Tetragonal ScZnPO from first principles

ScZnPO was built from YZnPO (P4/nmm) by replacing Y by Sc.

VASP relaxed the cell in r2SCAN, with PBE PAW potentials (O, P, Sc_sv, Zn), a 520 eV cutoff, Gaussian smearing of 0.02 eV. That geometry also served for the hybrid HSE06 (Quantum ESPRESSO).

Computing times, on virtual CPUs of a shared AMD EPYC server
Method | k-points | One run
r2SCAN (VASP) | 6×6×3 | not given
LAK (VASP) | 6×6×3 | not given
r2SCAN0 (VASP) | 4×4×2 | not given
HSE06 (Quantum ESPRESSO) | 4×4×2 | 13 min on 16 CPUs
One run is the wall time to compute the 8-atom cell from scratch, at fixed geometry with those k-points, plus any analysis of its bands, orbitals and charges, which differs between methods.

A machine-learned potential finds that this structure, once disturbed, distorts and gains at least 78 meV per atom. The formation energy's elemental references include orthorhombic P.

The crystal is tetragonal (P4/nmm). Its primitive cell in JSON:
{"lattice_angstrom": [[3.741, 0.0, 0.0], [0.0, 3.741, 0.0], [0.0, 0.0, 8.4122]], "species": ["O", "O", "P", "P", "Zn", "Zn", "Sc", "Sc"], "fractional": [[0.0, 0.0, 0.5], [0.5, 0.5, 0.5], [0.5, 0.0, 0.8151], [0.0, 0.5, 0.1849], [0.0, 0.0, 0.0], [0.5, 0.5, 0.0], [0.5, 0.0, 0.3842], [0.0, 0.5, 0.6158]]}

Band gap (eV): r2SCAN gives 1.10, HSE06 gives 1.58
Formation energy (eV/atom): r2SCAN gives −1.878
Volume per atom (Å³): r2SCAN gives 14.72

In r2SCAN the gap is indirect; the valence edge is mainly P p; the conduction edge is mainly Sc d. r2SCAN0 typically makes a semiconductor's gap 0.7 eV too wide. The hybrid r2SCAN0 in the program VASP disagrees on the band gap, giving 2.46 eV. TASK in the program GPAW has no result, as it didn't converge within the allowed steps.

At 0 K, PBEsol in the program VASP finds no imaginary vibration at the zone centre, though the machine-learned potential PET-OMAD-S finds it unstable, with imaginary vibration in a supercell of 32 atoms (down to 63i cm⁻¹).